Relaxed structures from a DFT study of interstitial Fe in ZrO2 (P21/c)

They can include metastable forms and reference structures, such as a clean host or a free molecule. Learned potentials proposed many of the starting structures, and made any amorphous part.

A periodic cell (FeO96Zr48, charge +1, atomic moments summing to 3 μB), relaxed in r2SCAN:
145
Lattice="-4.2916 10.4506 -5.2504 -4.2916 -10.4506 -5.2504 -6.8758 0 10.5295" pbc="T T T"
Zr -7.689 0.224 -8.984
O -8.77 -1.35 -7.749
O -6.918 0.88 -7.072
O -6.927 -4.347 -7.038
Zr -10.348 -0.224 -6.76
Zr -8.115 -2.825 -6.338
Zr -8.102 2.372 -6.344
O -6.36 -1.718 -6.11
O -6.387 3.49 -6.063
O -4.538 -9.177 -5.364
O -4.492 -3.951 -5.405
O -4.536 1.29 -5.37
O -4.553 6.495 -5.364
O -9.678 1.253 -5.346
O -9.193 -1.281 -5.115
O -7.307 -3.482 -4.375
O -7.336 1.704 -4.432
O -7.378 6.976 -4.435
Zr -5.482 -2.38 -4.33
Zr -5.626 2.84 -4.152
Zr -5.62 -7.623 -4.144
Zr -10.788 -2.391 -4.126
Zr -5.63 8.055 -4.144
Zr -8.557 -5.033 -3.71
Zr -3.381 -5.006 -3.733
Zr -8.543 0.205 -3.706
Zr -3.364 0.241 -3.736
Zr -8.541 5.445 -3.717
Zr -3.399 5.447 -3.721
O -6.812 -6.104 -3.42
O -6.828 -0.962 -3.392
O -11.975 -0.866 -3.431
O -6.81 4.358 -3.437
O -4.968 -9.114 -2.73
O -10.132 -3.887 -2.711
O -5.031 -3.88 -2.749
O -10.106 1.337 -2.72
O -4.961 1.351 -2.736
O -4.968 6.575 -2.723
O -4.457 -1.334 -2.551
O -4.468 -6.588 -2.511
O -9.681 -1.332 -2.484
O -9.627 3.877 -2.498
O -4.484 3.886 -2.503
Fe -6.869 -2.795 -2.329
O -2.666 -4.355 -1.816
O -12.959 0.874 -1.785
O -7.762 0.879 -1.806
O -2.634 0.88 -1.808
O -7.791 6.097 -1.798
O -7.832 -4.439 -1.703
Zr -6.032 -5.524 -1.492
Zr -11.239 -0.208 -1.503
Zr -6.003 -0.143 -1.515
Zr -6.059 5.013 -1.512
Zr -3.82 -2.816 -1.105
Zr -8.967 2.393 -1.087
Zr -3.8 2.411 -1.094
Zr -8.971 7.621 -1.081
Zr -9.116 -2.819 -1.029
O -7.22 -7.022 -0.807
O -12.397 -1.758 -0.803
O -7.287 -1.681 -0.787
O -2.094 -1.737 -0.82
O -7.231 3.483 -0.806
O -2.08 3.492 -0.812
O -7.23 8.699 -0.803
O -10.61 -3.987 -0.071
O -5.427 -3.954 -0.125
O -10.544 1.27 -0.096
O -5.377 1.293 -0.098
O -10.546 6.49 -0.096
O -5.37 6.493 -0.088
O -10.057 -6.501 0.126
O -4.903 -6.506 0.128
O -10.095 -1.266 0.138
O -4.931 -1.259 0.108
O -10.06 3.953 0.132
O -4.907 3.964 0.127
O -8.226 -8.711 0.842
O -8.211 1.738 0.828
O -3.061 1.744 0.828
O -13.38 1.753 0.841
O -8.221 6.964 0.838
O -13.404 -3.469 0.859
O -8.254 -3.452 0.85
Zr -6.488 -7.639 1.126
Zr -11.67 -2.395 1.138
Zr -6.493 -2.394 1.139
Zr -11.644 2.837 1.113
Zr -6.489 2.835 1.118
Zr -9.399 -5.017 1.54
Zr -9.399 0.223 1.54
Zr -4.242 0.218 1.538
Zr -9.411 5.445 1.545
O -7.655 -6.094 1.808
O -7.668 -0.863 1.819
O -2.516 -0.874 1.816
O -12.821 -0.846 1.812
O -12.829 4.368 1.823
O -7.677 4.351 1.823
O -10.97 -3.879 2.529
O -5.825 -3.88 2.522
O -5.822 1.342 2.523
O -10.974 1.353 2.525
O -10.991 6.572 2.535
O -10.49 -1.345 2.734
O -5.341 -1.348 2.75
O -5.342 3.876 2.749
O -10.491 -6.566 2.756
O -10.51 3.885 2.762
O -10.499 9.106 2.765
O -8.635 -4.371 3.455
O -8.656 0.868 3.465
O -3.505 0.854 3.46
O -8.668 6.087 3.469
Zr -6.904 -5.453 3.742
Zr -12.065 -5.444 3.737
Zr -12.043 -0.179 3.712
Zr -6.911 -0.209 3.742
Zr -6.932 4.995 3.741
Zr -12.08 5.012 3.753
Zr -9.781 -2.83 4.123
Zr -9.839 -8.05 4.173
Zr -9.835 2.405 4.17
Zr -4.685 2.383 4.166
Zr -9.844 7.618 4.172
O -8.098 -6.969 4.445
O -8.068 -1.757 4.43
O -8.101 3.478 4.452
O -6.262 1.27 5.156
O -10.844 -1.209 5.317
O -10.929 -6.482 5.39
O -5.768 -1.266 5.382
O -10.93 3.968 5.392
O -10.938 9.185 5.394
O -9.092 -3.463 6.089
O -9.081 1.765 6.094
Zr -7.345 -2.393 6.372
Zr -7.343 2.838 6.375
Zr -5.122 0.217 6.793
O -8.518 -0.855 7.071
O -8.535 4.364 7.083
O -6.695 1.351 7.786
Zr -7.778 -0.214 9.003

A periodic cell (FeO96Zr48, charge +1, atomic moments summing to 3 μB), relaxed in r2SCAN:
145
Lattice="-4.2916 10.4506 -5.2504 -4.2916 -10.4506 -5.2504 -6.8758 0 10.5295" pbc="T T T"
Zr -7.695 0.235 -8.977
O -8.779 -1.342 -7.736
O -6.903 0.874 -7.074
O -6.946 -4.38 -6.989
Zr -10.37 -0.21 -6.761
Zr -8.1 2.39 -6.35
Zr -8.282 -2.834 -6.239
O -6.37 3.481 -6.07
O -6.452 -1.694 -6.047
O -4.529 -9.188 -5.359
O -4.555 -3.953 -5.379
O -9.678 1.267 -5.36
O -4.52 1.273 -5.368
O -4.506 6.496 -5.341
O -9.244 -1.275 -5.111
O -7.396 -3.473 -4.399
O -7.35 1.734 -4.437
O -7.354 6.965 -4.423
Zr -5.627 -7.624 -4.142
Zr -10.823 -2.397 -4.104
Zr -5.632 -2.4 -4.137
Zr -5.628 2.826 -4.148
Zr -5.629 8.054 -4.131
Zr -8.549 -5.033 -3.704
Zr -3.385 -5 -3.73
Zr -8.534 0.22 -3.719
Zr -3.383 0.218 -3.728
Zr -8.546 5.444 -3.716
Zr -3.416 5.417 -3.717
O -6.801 -6.099 -3.44
O -6.806 -0.874 -3.44
O -11.967 -0.847 -3.436
O -6.815 4.344 -3.44
O -4.958 -9.108 -2.733
O -10.108 -3.881 -2.718
O -4.963 -3.879 -2.739
O -10.107 1.35 -2.736
O -4.958 1.342 -2.741
O -4.996 6.551 -2.703
O -4.472 -6.574 -2.51
O -9.633 -1.342 -2.52
O -4.476 -1.349 -2.52
O -9.642 3.884 -2.499
O -4.48 3.877 -2.512
O -7.774 -4.374 -1.799
O -2.633 -4.352 -1.808
O -12.938 0.878 -1.794
O -7.79 0.871 -1.799
O -2.636 0.862 -1.806
O -7.806 6.084 -1.79
Zr -6.038 -5.452 -1.517
Zr -11.188 -0.182 -1.536
Zr -6.045 -0.211 -1.523
Zr -6.077 4.986 -1.519
Zr -8.915 -2.826 -1.134
Zr -3.815 -2.829 -1.094
Zr -8.974 2.402 -1.09
Zr -3.815 2.387 -1.096
Zr -8.98 7.617 -1.089
O -7.235 -6.967 -0.81
O -7.201 -1.753 -0.826
O -12.358 -1.73 -0.831
O -2.072 -1.75 -0.806
O -7.239 3.472 -0.808
O -2.076 3.467 -0.814
O -7.238 8.692 -0.807
O -5.388 -3.959 -0.106
O -10.498 -3.949 -0.125
O -10.548 1.286 -0.097
O -5.391 1.269 -0.108
O -10.561 6.495 -0.094
O -5.472 6.452 -0.06
O -10.069 -6.486 0.134
O -4.906 -6.498 0.12
O -4.9 -1.267 0.119
O -9.974 -1.213 0.064
O -4.906 3.946 0.119
O -10.067 3.964 0.133
O -8.221 -8.704 0.833
O -13.296 -3.509 0.845
O -8.226 -3.461 0.832
O -13.362 1.725 0.84
O -3.065 1.738 0.826
O -8.215 1.763 0.832
O -8.252 6.979 0.848
Zr -11.46 -2.385 0.965
Zr -6.484 -7.617 1.105
Zr -6.479 -2.39 1.115
Zr -11.64 2.84 1.122
Zr -6.48 2.831 1.114
Zr -9.386 -5.01 1.538
Zr -9.375 0.244 1.54
Zr -4.253 0.218 1.531
Zr -9.412 5.444 1.549
O -7.667 -6.09 1.817
O -12.822 -0.92 1.827
O -7.646 -0.85 1.811
O -2.514 -0.866 1.815
O -12.821 4.362 1.834
O -7.668 4.36 1.824
O -11.024 -3.872 2.518
O -5.833 -3.879 2.524
O -5.822 1.349 2.526
O -10.975 1.351 2.537
O -10.98 6.578 2.548
Fe -13.181 -2.67 2.731
O -10.444 -1.318 2.717
O -10.487 -6.573 2.761
O -5.336 -1.344 2.754
O -10.497 3.887 2.768
O -5.345 3.883 2.756
O -10.491 9.105 2.77
O -8.672 -4.355 3.455
O -8.64 0.889 3.464
O -3.505 0.873 3.456
O -8.648 6.107 3.471
Zr -6.922 -5.438 3.746
Zr -12.025 -0.178 3.747
Zr -6.912 -0.215 3.743
Zr -6.92 5.009 3.737
Zr -12.044 -5.486 3.771
Zr -12.071 5.011 3.757
Zr -9.826 -8.065 4.174
Zr -9.836 -2.816 4.159
Zr -9.822 2.407 4.175
Zr -4.684 2.398 4.168
Zr -9.831 7.628 4.173
O -8.105 -1.736 4.45
O -8.104 -6.961 4.455
O -8.102 3.497 4.462
O -6.259 1.276 5.157
O -10.919 -6.497 5.392
O -10.948 -1.267 5.366
O -5.779 -1.264 5.384
O -10.928 3.963 5.4
O -10.905 9.175 5.41
O -9.094 -3.472 6.082
O -9.08 1.746 6.097
Zr -7.351 -2.393 6.373
Zr -7.352 2.837 6.377
Zr -5.124 0.227 6.79
O -8.531 -0.871 7.085
O -8.546 4.353 7.103
O -6.692 1.347 7.789
Zr -7.778 -0.223 9.01

A periodic cell (FeO48Zr24, charge +1, atomic moments summing to 2.9 μB), relaxed in r2SCAN:
73
Lattice="6.0144 -5.2253 -5.2696 6.0144 5.2253 -5.2696 3.4302 0 10.5104" pbc="T T T"
O 8.5 0.893 -7.095
Zr 10.23 -0.205 -6.835
Zr 7.324 -2.818 -6.413
Zr 7.32 2.425 -6.392
O 9.038 -1.721 -6.121
O 10.915 1.274 -5.409
O 11.361 -1.274 -5.212
O 6.206 -1.249 -5.193
O 6.234 3.981 -5.183
O 8.057 -3.466 -4.49
O 8.061 1.768 -4.471
Zr 9.776 -2.375 -4.211
Zr 9.79 2.838 -4.195
Zr 6.881 0.239 -3.775
Zr 12 0.162 -3.784
O 8.616 -0.849 -3.496
O 5.315 -3.86 -2.792
O 5.31 1.364 -2.787
O 10.454 1.362 -2.754
O 5.8 -1.332 -2.554
O 10.952 -1.317 -2.574
O 5.801 3.906 -2.56
O 7.642 -4.35 -1.863
O 2.509 0.886 -1.85
O 12.832 1.013 -1.941
O 7.624 0.874 -1.843
Zr 4.225 -0.203 -1.571
Zr 9.351 -0.212 -1.57
Zr 14.524 -0.175 -1.59
Zr 6.458 -2.824 -1.18
Zr 6.459 2.422 -1.162
Zr 11.503 2.392 -0.984
O 8.22 -1.769 -0.886
O 8.204 3.493 -0.866
O 3.076 -1.73 -0.842
O 4.873 1.267 -0.16
O 9.967 1.243 -0.092
O 10.569 -1.243 0.047
O 5.449 -1.295 0.136
O 7.289 -3.563 0.72
O 12.371 1.723 0.792
O 7.178 1.819 0.774
Zr 9.057 -2.396 1.002
Zr 8.914 2.858 1.098
Zr 0.876 0.227 1.487
Zr 11.163 0.216 1.521
Zr 6.014 0.326 1.467
O 7.813 -0.786 1.681
O 12.9 -0.87 1.783
O 2.631 -0.84 1.777
O 7.732 4.36 1.793
Fe 6.62 -2.373 2.11
O 9.646 -3.865 2.449
O 4.444 1.388 2.477
O 9.598 1.374 2.502
O 4.973 -1.318 2.722
O 10.087 -1.325 2.697
O 10.08 3.913 2.713
O 6.8 0.914 3.375
Zr 3.346 -0.194 3.693
Zr 8.52 -0.183 3.698
Zr 5.622 2.421 4.105
O 7.28 -1.709 4.353
O 7.326 3.548 4.408
O 9.168 -3.93 5.085
O 4.058 1.281 5.091
O 9.175 1.29 5.102
O 4.474 -1.255 5.373
O 6.365 1.753 6.019
Zr 8.096 -2.383 6.303
Zr 8.082 2.861 6.319
Zr 5.192 0.232 6.748
O 6.906 -0.874 7.022

A periodic cell (FeO48Zr24, charge +4, net moment 4 μB), relaxed in HSE06:
73
Lattice="6.0144 -5.2253 -5.2696 6.0144 5.2253 -5.2696 3.4302 0 10.5104" pbc="T T T"
O 8.527 0.943 -7.062
Zr 10.174 -0.228 -6.741
Zr 7.307 2.415 -6.384
O 9.043 -1.76 -6.029
O 10.951 1.243 -5.344
O 6.274 -1.245 -5.206
O 11.41 -1.324 -5.148
O 6.268 4.005 -5.124
O 8.121 -3.622 -4.465
O 8.185 1.816 -4.485
Zr 9.976 2.727 -4.169
Zr 9.931 -2.343 -4.113
Zr 7.06 0.246 -3.821
Zr 12.136 0.19 -3.722
Zr 6.623 -5.03 -3.574
O 8.721 -0.871 -3.482
O 5.427 1.338 -2.784
O 5.255 -3.854 -2.679
O 10.548 1.328 -2.741
O 5.998 -1.422 -2.647
O 11.015 -1.342 -2.51
O 5.774 3.881 -2.486
O 7.653 -4.42 -1.852
Zr 4.63 -0.273 -1.79
O 7.668 0.824 -1.845
O 12.872 0.888 -1.846
O 2.552 0.814 -1.598
Zr 9.427 -0.225 -1.516
Zr 14.563 -0.209 -1.545
Zr 6.571 -2.867 -1.065
Zr 6.586 2.419 -1.119
O 8.262 3.464 -0.931
O 8.287 -1.787 -0.837
O 3.086 -1.456 -0.729
O 4.702 1.079 -0.068
O 10.07 1.27 -0.131
O 5.489 -1.34 0.037
Fe 2.811 0.16 0.049
O 10.57 -1.266 0.113
O 7.297 -3.522 0.798
O 12.396 1.745 0.768
O 7.171 1.752 0.754
Zr 9.001 -2.391 1.087
Zr 8.973 2.809 1.074
Zr 6.088 0.18 1.544
Zr 11.219 0.237 1.501
O 2.681 -0.723 1.605
O 7.796 -0.875 1.799
O 12.944 -0.855 1.834
O 7.831 4.33 1.811
O 9.738 -3.869 2.526
O 4.489 1.359 2.536
O 9.634 1.371 2.488
O 4.909 -1.346 2.705
O 10.109 -1.308 2.716
O 10.146 3.895 2.743
O 6.808 0.883 3.419
Zr 3.435 -0.152 3.741
Zr 8.528 -0.178 3.7
Zr 10.704 -2.705 4.119
Zr 5.639 -2.839 4.152
Zr 5.645 2.404 4.175
O 7.349 -1.71 4.433
O 7.382 3.48 4.462
O 9.266 1.303 5.112
O 9.206 -3.921 5.176
O 4.085 1.249 5.155
O 4.518 -1.261 5.375
O 6.388 1.707 6.13
Zr 8.098 -2.404 6.274
Zr 8.065 2.827 6.338
Zr 5.182 0.165 6.776
O 6.971 -0.883 7.11

A periodic cell (FeO48Zr24, charge +3, net moment 3 μB), relaxed in HSE06:
73
Lattice="6.0144 -5.2253 -5.2696 6.0144 5.2253 -5.2696 3.4302 0 10.5104" pbc="T T T"
O 8.5 0.897 -7.074
Zr 10.17 -0.234 -6.753
O 9.029 -1.777 -6.064
O 10.921 1.261 -5.364
O 6.251 -1.268 -5.192
O 11.384 -1.285 -5.153
O 6.256 3.987 -5.141
O 8.118 -3.635 -4.489
O 8.144 1.77 -4.491
Zr 9.89 -2.38 -4.158
Zr 9.917 2.728 -4.17
Zr 7.003 0.227 -3.803
Zr 12.099 0.191 -3.737
Zr 6.625 -5.013 -3.589
O 8.673 -0.905 -3.481
O 5.397 1.336 -2.795
O 10.516 1.316 -2.758
O 5.235 -3.842 -2.686
O 5.923 -1.391 -2.6
O 10.985 -1.36 -2.525
O 5.761 3.883 -2.491
O 7.631 -4.386 -1.86
O 7.665 0.841 -1.854
O 12.838 0.876 -1.84
Zr 4.533 -0.219 -1.698
Zr 14.537 -0.217 -1.553
O 2.524 0.787 -1.639
Zr 9.406 -0.233 -1.535
Zr 6.522 -2.848 -1.073
Zr 6.528 2.397 -1.111
O 8.235 3.488 -0.895
O 8.237 -1.767 -0.828
O 3.041 -1.598 -0.798
O 4.903 1.232 -0.146
O 10.061 1.267 -0.146
Fe 2.571 -0.004 -0.009
O 5.412 -1.295 0.05
O 10.542 -1.273 0.101
O 7.256 -3.509 0.798
O 7.229 1.751 0.776
O 12.365 1.76 0.784
Zr 8.974 -2.393 1.082
Zr 8.971 2.821 1.067
Zr 6.066 0.211 1.508
Zr 11.197 0.226 1.489
O 2.619 -0.795 1.622
O 7.765 -0.882 1.796
O 12.938 -0.848 1.808
O 7.806 4.344 1.809
O 9.7 -3.874 2.52
O 4.467 1.336 2.491
O 9.618 1.353 2.479
O 4.888 -1.359 2.704
O 10.087 -1.323 2.713
O 10.122 3.883 2.733
O 6.783 0.875 3.416
Zr 3.402 -0.178 3.721
Zr 8.504 -0.197 3.692
Zr 5.615 -2.839 4.143
Zr 10.686 -2.735 4.125
Zr 10.713 2.373 4.112
Zr 5.618 2.398 4.157
O 7.333 -1.724 4.426
O 7.36 3.467 4.448
O 4.052 1.248 5.131
O 9.219 1.278 5.108
O 9.177 -3.937 5.174
O 4.522 -1.255 5.363
O 6.354 1.731 6.12
Zr 8.066 -2.384 6.297
Zr 8.06 2.822 6.335
Zr 5.172 0.171 6.772
O 6.958 -0.846 7.084

A periodic cell (FeO48Zr24, charge +2, net moment 2 μB), relaxed in HSE06:
73
Lattice="6.0144 -5.2253 -5.2696 6.0144 5.2253 -5.2696 3.4302 0 10.5104" pbc="T T T"
O 8.505 0.893 -7.084
Zr 10.189 -0.225 -6.759
Zr 7.296 2.371 -6.388
O 9.033 -1.756 -6.065
O 10.917 1.271 -5.367
O 6.256 -1.278 -5.188
O 11.387 -1.273 -5.15
O 6.225 3.955 -5.132
O 8.123 -3.607 -4.486
O 8.14 1.747 -4.492
Zr 9.876 -2.379 -4.169
Zr 9.892 2.771 -4.173
Zr 6.983 0.218 -3.796
Zr 12.09 0.203 -3.74
Zr 6.689 -5.027 -3.61
O 8.665 -0.904 -3.47
O 5.396 1.337 -2.798
O 10.51 1.331 -2.762
O 5.255 -3.85 -2.696
O 5.903 -1.383 -2.589
O 10.98 -1.358 -2.527
O 5.763 3.882 -2.488
O 7.672 0.851 -1.852
O 7.634 -4.374 -1.836
O 12.828 0.87 -1.836
Zr 4.47 -0.206 -1.675
O 2.567 0.835 -1.713
Zr 9.405 -0.231 -1.538
Zr 14.536 -0.219 -1.546
Zr 6.503 -2.836 -1.081
Zr 6.525 2.397 -1.114
O 8.236 3.489 -0.871
O 8.231 -1.759 -0.826
O 3.036 -1.63 -0.805
O 4.938 1.263 -0.156
O 10.063 1.267 -0.144
Fe 2.566 -0.007 -0.011
O 5.412 -1.283 0.06
O 10.54 -1.273 0.098
O 7.248 -3.498 0.804
O 7.242 1.751 0.785
O 12.369 1.755 0.785
Zr 8.972 -2.396 1.081
Zr 8.973 2.828 1.074
Zr 6.066 0.213 1.501
Zr 11.199 0.224 1.493
O 2.576 -0.844 1.696
O 7.773 -0.878 1.793
O 12.934 -0.856 1.805
O 7.801 4.349 1.811
O 9.684 -3.881 2.517
O 4.47 1.335 2.483
O 9.623 1.351 2.482
O 4.904 -1.352 2.708
O 10.094 -1.338 2.716
O 10.119 3.884 2.74
O 6.787 0.87 3.414
Zr 3.393 -0.19 3.714
Zr 8.512 -0.21 3.695
Zr 5.617 -2.835 4.145
Zr 10.709 -2.778 4.128
Zr 5.616 2.392 4.15
O 7.342 -1.736 4.42
O 7.349 3.467 4.439
O 4.047 1.252 5.127
O 9.214 1.266 5.106
O 9.175 -3.948 5.166
O 4.528 -1.258 5.366
O 6.352 1.734 6.096
Zr 8.084 -2.395 6.306
Zr 8.066 2.822 6.337
Zr 5.184 0.184 6.778
O 6.956 -0.854 7.058

A periodic cell (FeO48Zr24, charge +1, net moment 3 μB), relaxed in HSE06:
73
Lattice="6.0144 -5.2253 -5.2696 6.0144 5.2253 -5.2696 3.4302 0 10.5104" pbc="T T T"
O 8.5 0.859 -7.091
Zr 10.206 -0.225 -6.768
Zr 7.306 -2.801 -6.371
Zr 7.321 2.367 -6.395
O 9.044 -1.741 -6.06
O 10.924 1.26 -5.368
O 6.248 -1.267 -5.188
O 11.39 -1.27 -5.148
O 6.248 3.952 -5.138
O 8.129 1.733 -4.496
O 8.087 -3.501 -4.431
Zr 9.852 -2.374 -4.161
Zr 9.866 2.794 -4.185
Zr 6.967 0.218 -3.788
Zr 12.083 0.211 -3.739
Zr 6.748 -5.023 -3.611
O 8.672 -0.867 -3.464
O 5.392 1.341 -2.797
O 10.51 1.342 -2.76
O 5.267 -3.853 -2.702
O 5.891 -1.379 -2.583
O 10.973 -1.352 -2.524
O 5.766 3.878 -2.489
O 7.64 -4.369 -1.809
O 2.587 0.915 -1.839
O 7.666 0.863 -1.843
O 12.826 0.869 -1.835
Zr 4.41 -0.209 -1.675
Zr 9.397 -0.223 -1.538
Zr 14.544 -0.221 -1.549
Zr 6.492 -2.832 -1.086
Zr 6.51 2.395 -1.105
O 3.072 -1.734 -0.857
O 8.228 -1.753 -0.828
O 8.216 3.489 -0.826
O 4.912 1.266 -0.148
O 10.062 1.266 -0.144
Fe 2.569 -0.005 -0.01
O 5.421 -1.288 0.07
O 10.541 -1.273 0.099
O 7.245 -3.493 0.81
O 7.234 1.743 0.79
O 12.375 1.747 0.783
Zr 8.969 -2.396 1.08
Zr 8.969 2.831 1.081
Zr 6.06 0.214 1.504
Zr 11.206 0.216 1.492
O 2.557 -0.922 1.822
O 7.777 -0.876 1.79
O 12.937 -0.869 1.797
O 7.793 4.345 1.815
O 9.661 -3.89 2.516
O 4.466 1.334 2.489
O 9.63 1.345 2.479
O 4.927 -1.342 2.709
O 10.093 -1.349 2.715
O 10.123 3.885 2.735
O 6.795 0.874 3.41
Zr 3.381 -0.215 3.724
Zr 8.52 -0.218 3.694
Zr 5.619 -2.836 4.144
Zr 5.62 2.387 4.143
O 7.344 -1.74 4.414
O 7.355 3.475 4.435
O 4.052 1.258 5.133
O 9.213 1.263 5.103
O 9.167 -3.944 5.155
O 4.523 -1.265 5.36
O 6.373 1.73 6.05
Zr 8.096 -2.399 6.311
Zr 8.079 2.824 6.329
Zr 5.193 0.209 6.769
O 6.949 -0.862 7.032

A periodic cell (FeO48Zr24, net moment 2 μB), relaxed in HSE06:
73
Lattice="6.0144 -5.2253 -5.2696 6.0144 5.2253 -5.2696 3.4302 0 10.5104" pbc="T T T"
O 8.535 0.902 -7.112
Zr 10.245 -0.205 -6.799
Zr 7.343 -2.819 -6.389
Zr 7.36 2.403 -6.363
O 9.064 -1.719 -6.066
O 10.953 1.263 -5.405
O 6.25 -1.251 -5.204
O 11.407 -1.25 -5.161
O 6.199 3.95 -5.141
O 8.123 1.742 -4.502
O 8.028 -3.392 -4.367
Zr 9.835 -2.287 -4.16
Zr 6.946 0.247 -3.793
Zr 12.094 0.238 -3.759
O 8.682 -0.797 -3.472
O 5.304 -3.879 -2.753
O 5.373 1.337 -2.795
O 10.542 1.345 -2.76
O 5.884 -1.382 -2.622
O 10.976 -1.35 -2.53
O 5.772 3.87 -2.503
O 12.855 0.891 -1.86
O 7.657 -4.42 -1.825
O 2.56 0.884 -1.78
O 7.669 0.876 -1.844
Zr 4.355 -0.257 -1.651
Zr 14.547 -0.231 -1.554
Zr 9.405 -0.2 -1.547
Zr 6.525 -2.847 -1.15
Zr 6.494 2.381 -1.104
O 8.279 -1.777 -0.878
O 3.053 -1.67 -0.798
O 8.203 3.47 -0.804
O 4.875 1.274 -0.154
O 10.069 1.268 -0.138
O 5.574 -1.352 -0.01
O 10.55 -1.267 0.099
Fe 3.285 0.281 0.617
O 7.282 -3.519 0.768
O 7.209 1.724 0.781
O 12.411 1.714 0.759
Zr 3.893 -2.364 1.041
Zr 8.976 -2.392 1.065
Zr 8.942 2.808 1.095
Zr 6.002 0.164 1.484
Zr 11.214 0.223 1.5
Zr 0.803 0.185 1.576
O 7.781 -0.908 1.79
O 12.921 -0.888 1.803
O 7.784 4.331 1.818
O 2.51 -0.995 1.88
O 4.397 1.327 2.443
O 9.667 -3.885 2.485
O 9.634 1.337 2.48
O 10.11 -1.349 2.719
O 10.107 3.881 2.745
O 4.954 -1.349 2.758
O 6.777 0.877 3.393
Zr 8.52 -0.213 3.678
Zr 3.374 -0.251 3.764
Zr 5.631 -2.845 4.146
Zr 5.622 2.379 4.137
O 7.346 -1.726 4.424
O 7.326 3.486 4.437
O 9.21 -3.955 5.103
O 4.071 1.244 5.121
O 9.207 1.278 5.096
O 4.506 -1.283 5.391
O 6.376 1.709 6.051
Zr 8.129 -2.4 6.296
Zr 8.078 2.824 6.337
Zr 5.194 0.199 6.793
O 6.918 -0.915 7.051

A periodic cell (FeO48Zr24, charge -1, net moment 1 μB), relaxed in HSE06:
73
Lattice="6.0144 -5.2253 -5.2696 6.0144 5.2253 -5.2696 3.4302 0 10.5104" pbc="T T T"
O 8.502 0.82 -7.087
Zr 10.262 -0.203 -6.796
Zr 7.344 -2.82 -6.374
Zr 7.358 2.377 -6.365
O 9.09 -1.738 -6.082
O 10.96 1.261 -5.399
O 6.254 -1.251 -5.176
O 11.426 -1.238 -5.156
O 6.232 3.951 -5.154
O 8.097 1.748 -4.486
O 8.02 -3.368 -4.38
Zr 9.847 -2.293 -4.157
Zr 6.923 0.252 -3.748
Zr 12.084 0.256 -3.75
O 8.666 -0.792 -3.457
O 10.538 1.372 -2.762
O 5.308 -3.87 -2.742
O 5.358 1.354 -2.747
O 5.854 -1.356 -2.574
O 10.986 -1.312 -2.516
O 5.787 3.878 -2.501
O 7.67 -4.392 -1.828
O 2.507 0.861 -1.782
O 7.676 0.89 -1.826
O 12.853 0.895 -1.841
Zr 4.272 -0.248 -1.523
Zr 9.407 -0.189 -1.546
Zr 14.56 -0.224 -1.547
Zr 6.513 -2.83 -1.142
Zr 6.486 2.39 -1.082
O 3.128 -1.878 -0.937
O 8.286 -1.771 -0.869
O 8.204 3.485 -0.792
O 4.874 1.292 -0.104
O 10.072 1.271 -0.129
O 5.597 -1.347 0.026
O 10.557 -1.264 0.108
O 7.288 -3.513 0.776
O 7.23 1.731 0.796
O 12.399 1.737 0.799
Fe 3.404 0.418 0.919
Zr 3.875 -2.318 1.008
Zr 8.982 -2.397 1.074
Zr 8.947 2.828 1.098
Zr 6.013 0.175 1.522
Zr 11.219 0.216 1.509
Zr 0.842 0.205 1.561
O 7.792 -0.916 1.818
O 12.945 -0.868 1.789
O 7.781 4.342 1.829
O 2.507 -1.008 1.879
O 9.648 -3.881 2.496
O 9.637 1.339 2.493
O 4.467 1.386 2.526
O 10.121 -1.354 2.73
O 10.109 3.878 2.741
O 4.981 -1.345 2.789
O 6.811 0.881 3.432
Zr 3.385 -0.237 3.725
Zr 8.532 -0.222 3.703
Zr 5.627 -2.836 4.157
Zr 5.629 2.393 4.158
O 7.353 -1.731 4.447
O 7.344 3.49 4.445
O 9.2 -3.953 5.113
O 4.073 1.249 5.146
O 9.187 1.269 5.126
O 4.514 -1.279 5.39
O 6.374 1.745 6.076
Zr 8.119 -2.372 6.344
Zr 8.105 2.827 6.354
Zr 5.196 0.207 6.795
O 6.922 -0.869 7.052

A periodic cell (FeO48Zr24, charge -2), relaxed in HSE06:
73
Lattice="6.0144 -5.2253 -5.2696 6.0144 5.2253 -5.2696 3.4302 0 10.5104" pbc="T T T"
O 8.493 0.786 -7.089
Zr 10.283 -0.2 -6.811
Zr 7.353 -2.813 -6.373
Zr 7.355 2.355 -6.37
O 9.1 -1.722 -6.075
O 10.973 1.254 -5.413
O 6.252 -1.252 -5.163
O 11.431 -1.24 -5.153
O 6.233 3.929 -5.163
O 8.072 1.761 -4.485
O 8.071 -3.359 -4.394
Zr 9.851 -2.279 -4.143
Zr 6.901 0.257 -3.733
Zr 12.08 0.271 -3.75
O 8.658 -0.784 -3.454
O 5.328 -3.873 -2.763
O 10.544 1.381 -2.761
O 5.352 1.363 -2.727
O 5.837 -1.344 -2.568
O 10.986 -1.294 -2.516
O 5.797 3.875 -2.504
O 2.515 0.953 -1.9
O 7.683 -4.386 -1.825
O 7.676 0.901 -1.82
O 12.858 0.903 -1.844
Zr 9.406 -0.183 -1.55
Zr 4.159 -0.239 -1.458
Zr 14.567 -0.218 -1.55
Zr 6.507 -2.825 -1.165
Zr 6.475 2.387 -1.072
O 3.155 -1.976 -1.015
O 8.291 -1.765 -0.877
O 8.188 3.488 -0.779
O 4.826 1.302 -0.059
O 10.067 1.268 -0.129
O 5.622 -1.362 0.022
O 10.558 -1.263 0.112
O 7.29 -3.517 0.769
O 7.214 1.723 0.792
O 12.402 1.721 0.804
Zr 3.873 -2.27 0.975
Fe 3.417 0.374 0.983
Zr 8.972 -2.395 1.073
Zr 8.929 2.829 1.095
Zr 0.935 0.194 1.515
Zr 5.972 0.157 1.527
Zr 11.22 0.213 1.515
O 7.79 -0.929 1.822
O 12.942 -0.885 1.787
O 7.773 4.34 1.831
O 2.528 -1.025 1.947
O 9.628 -3.884 2.485
O 9.634 1.336 2.493
O 4.469 1.414 2.563
O 10.116 -1.358 2.733
O 10.107 3.882 2.743
O 5.015 -1.346 2.819
O 6.814 0.885 3.429
Zr 3.394 -0.235 3.73
Zr 8.516 -0.232 3.701
Zr 5.627 -2.839 4.162
Zr 5.639 2.397 4.16
O 7.347 3.507 4.44
O 7.355 -1.735 4.459
O 9.228 -3.953 5.099
O 9.173 1.256 5.131
O 4.079 1.258 5.157
O 4.501 -1.29 5.388
O 6.394 1.735 6.038
Zr 8.117 -2.366 6.367
Zr 8.115 2.829 6.356
Zr 5.193 0.221 6.77
O 6.893 -0.882 7.05
